Relaxed structures: KCaCO3F

Biaxial strain was applied to KCaCO3F in the (0001) plane. Positive strain is tensile. The atoms and the rest of the lattice relaxed, so that the only stress is the imposed one.

KCaCO3F (P-6m2), relaxed in PBEsol (VASP):
{"group": "P-6m2", "cell": {"a": 5.077, "c": 4.443}, "sites": [["C", "1f", "2/3", "1/3", 0.5], ["Ca", "1d", "1/3", "2/3", 0.5], ["F", "1c", "1/3", "2/3", 0], ["K", "1a", 0, 0, 0], ["O", "3k", 0.3725, 0.1863, 0.5]]}

KCaCO3F (P-6m2), relaxed in WC (SIESTA):
{"group": "P-6m2", "cell": {"a": 5.064, "c": 4.457}, "sites": [["C", "1f", "2/3", "1/3", 0.5], ["Ca", "1d", "1/3", "2/3", 0.5], ["F", "1c", "1/3", "2/3", 0], ["K", "1a", 0, 0, 0], ["O", "3k", 0.3698, 0.1849, 0.5]]}

KCaCO3F (P-6m2), -1.2% biaxial strain in the (0001) plane, relaxed in PBEsol (VASP):
{"group": "P-6m2", "cell": {"a": 5.016, "c": 4.47}, "sites": [["C", "1f", "2/3", "1/3", 0.5], ["Ca", "1d", "1/3", "2/3", 0.5], ["F", "1c", "1/3", "2/3", 0], ["K", "1a", 0, 0, 0], ["O", "3k", 0.3693, 0.1847, 0.5]]}

KCaCO3F (P-6m2), -1.2% biaxial strain in the (0001) plane, relaxed in WC (SIESTA):
{"group": "P-6m2", "cell": {"a": 5.003, "c": 4.483}, "sites": [["C", "1f", "2/3", "1/3", 0.5], ["Ca", "1d", "1/3", "2/3", 0.5], ["F", "1c", "1/3", "2/3", 0], ["K", "1a", 0, 0, 0], ["O", "3k", 0.3667, 0.1833, 0.5]]}

KCaCO3F (P-6m2), -2.4% biaxial strain in the (0001) plane, relaxed in PBEsol (VASP):
{"group": "P-6m2", "cell": {"a": 4.955, "c": 4.498}, "sites": [["C", "1f", "2/3", "1/3", 0.5], ["Ca", "1d", "1/3", "2/3", 0.5], ["F", "1c", "1/3", "2/3", 0], ["K", "1a", 0, 0, 0], ["O", "3k", 0.3661, 0.1831, 0.5]]}

KCaCO3F (P-6m2), -2.4% biaxial strain in the (0001) plane, relaxed in WC (SIESTA):
{"group": "P-6m2", "cell": {"a": 4.942, "c": 4.511}, "sites": [["C", "1f", "2/3", "1/3", 0.5], ["Ca", "1d", "1/3", "2/3", 0.5], ["F", "1c", "1/3", "2/3", 0], ["K", "1a", 0, 0, 0], ["O", "3k", 0.3635, 0.1818, 0.5]]}

KCaCO3F (P-6m2), -3.6% biaxial strain in the (0001) plane, relaxed in PBEsol (VASP):
{"group": "P-6m2", "cell": {"a": 4.894, "c": 4.528}, "sites": [["C", "1f", "2/3", "1/3", 0.5], ["Ca", "1d", "1/3", "2/3", 0.5], ["F", "1c", "1/3", "2/3", 0], ["K", "1a", 0, 0, 0], ["O", "3k", 0.3629, 0.1814, 0.5]]}

KCaCO3F (P-6m2), -3.6% biaxial strain in the (0001) plane, relaxed in WC (SIESTA):
{"group": "P-6m2", "cell": {"a": 4.881, "c": 4.541}, "sites": [["C", "1f", "2/3", "1/3", 0.5], ["Ca", "1d", "1/3", "2/3", 0.5], ["F", "1c", "1/3", "2/3", 0], ["K", "1a", 0, 0, 0], ["O", "3k", 0.3603, 0.1802, 0.5]]}

KCaCO3F (P-6m2), -3.6% biaxial strain in the (0001) plane, other dimensions held, relaxed in PBEsol (VASP):
{"group": "P-6m2", "cell": {"a": 4.894, "c": 4.443}, "sites": [["C", "1f", "2/3", "1/3", 0.5], ["Ca", "1d", "1/3", "2/3", 0.5], ["F", "1c", "1/3", "2/3", 0], ["K", "1a", 0, 0, 0], ["O", "3k", 0.363, 0.1815, 0.5]]}

KCaCO3F (P-6m2), -3.6% biaxial strain in the (0001) plane, other dimensions held, relaxed in WC (SIESTA):
{"group": "P-6m2", "cell": {"a": 4.881, "c": 4.456}, "sites": [["C", "1f", "2/3", "1/3", 0.5], ["Ca", "1d", "1/3", "2/3", 0.5], ["F", "1c", "1/3", "2/3", 0], ["K", "1a", 0, 0, 0], ["O", "3k", 0.3605, 0.1802, 0.5]]}
